Relaxed structures: TaSi2

Films of TaSi2 were cut with (0001) or (11-20) faces. Each has the bulk's composition, and bare surfaces. The in-plane lattice was held at the bulk's, and all atoms relaxed.

The (11-20) surface of TaSi2 (P6222), 8.7 Å film, relaxed in PBEsol (VASP):
33
Lattice="6.5549 0 0 0 8.2533 0 0 0 20.2511" pbc="T T F"
Si 3.303 0.669 6.538
Si 5.437 7.584 6.538
Si 3.28 3.53 6.618
Si 5.46 4.723 6.618
Ta 5.403 2.045 6.721
Ta 3.337 6.208 6.721
Si 1.138 2.746 7.64
Si 1.047 5.508 7.64
Ta 1.092 0 7.74
Ta 3.298 2.057 8.928
Si 5.471 3.484 8.884
Si 3.269 4.77 8.884
Ta 5.442 6.197 8.928
Si 5.465 0.65 8.991
Si 3.275 7.604 8.991
Si 1.092 1.328 10.126
Ta 1.092 4.127 10.126
Si 1.092 6.925 10.126
Si 3.275 0.65 11.26
Ta 5.442 2.057 11.323
Ta 3.298 6.197 11.323
Si 5.465 7.604 11.26
Si 3.269 3.484 11.367
Si 5.471 4.77 11.367
Ta 1.092 0 12.512
Si 1.047 2.746 12.611
Si 1.138 5.508 12.611
Ta 3.337 2.045 13.53
Ta 5.403 6.208 13.53
Si 5.46 3.53 13.633
Si 3.28 4.723 13.633
Si 5.437 0.669 13.713
Si 3.303 7.584 13.713
